Tetragonal Zr2VRh from first principles

This crystal was derived from Ta2VRh (P4/mmm) by replacing Ta by Zr.

How was it computed?
The geometry is from r2SCAN (our DFT code, 500 eV cutoff) under symmetry constraints. Single-point runs followed with RPA@r2SCAN (VASP). Values from the hybrid HSE06 (our DFT code) and PBEsol (our DFT code) follow a separate relaxation.

Computing times, on virtual CPUs of a shared AMD EPYC server
Method | k-points | One run
r2SCAN (our DFT code) | 12×12×6 | 42 s on 1 CPU
PBEsol (our DFT code) | 12×12×6 | 37 s on 1 CPU
rSCAN (VASP) | 12×12×6 | not given
HSE06 (our DFT code) | 10×10×5 | 29 s on 4 CPUs
RPA@r2SCAN (VASP) | n/a | not given
One run is the wall time to compute the 4-atom cell from scratch, at fixed geometry with those k-points, plus any analysis of its bands, orbitals and charges, which differs between methods. The RPA's time for a cell covers about twenty starts of its program, on the primitive cell and several k-meshes, which count as one run.

Bulk Zr2VRh was computed without spin, since parallel spins gain little or nothing in it. At its relaxed geometry under PBEsol, an antiparallel start keeps its moments and ends about 15 meV per magnetic atom lower, which may be the k-mesh's error, so whether it is magnetic is left open. The RPA's numerical error is about 5 meV per atom in a crystal with a clear gap and 15 in one without, or at times three times that, so it doesn't resolve smaller differences. The Fermi velocity is from interpolated bands, which at times puts it 10 to 20% too low. HSE06 tends to make a metal's bands too wide and its moments too large, so a GGA is often nearer to measurement. The density of states is a broadened average over interpolated bands, and can be 20% or more from the value at the Fermi level itself.

Where are the atoms?
The crystal is tetragonal (P4/mmm). Its primitive cell in fractional coordinates:
a, b, c = 3.261, 3.261, 6.684 Å; α, β, γ = 90°, 90°, 90°
V 0.5 0.5 0
Rh 0.5 0.5 0.5
Zr 0 0 0.2522
Zr 0 0 0.7478

What does the calculation predict?
Property | r2SCAN | HSE06 | PBEsol | RPA@r2SCAN
Formation energy (eV/atom) | −0.370 | −0.419 | −0.347 | −0.379
Volume per atom (Å³) | 17.78 | 17.61 | 17.26 | n/a
Bulk modulus (GPa) | n/a | n/a | 156 | n/a
Density of states at E_F (states/eV per atom) | 1.08 | 0.82 | 1.15 | n/a
Shear modulus (GPa) | n/a | n/a | 42 | n/a
Highest phonon at Γ (cm⁻¹) | 244 | 255 | 242 | n/a
Mean Fermi velocity (10⁵ m/s) | 3.2 | 4.0 | 3.1 | n/a

It has no band gap in r2SCAN, and the states at the Fermi level are mainly V d and Zr d. It has none in HSE06 either. The machine-learned potential PET-OMat-S disagrees on the bulk modulus, giving 114 GPa.

What is known of its stability?
At 0 K, r2SCAN finds no imaginary vibration at the zone centre, though HSE06 finds it unstable against strain.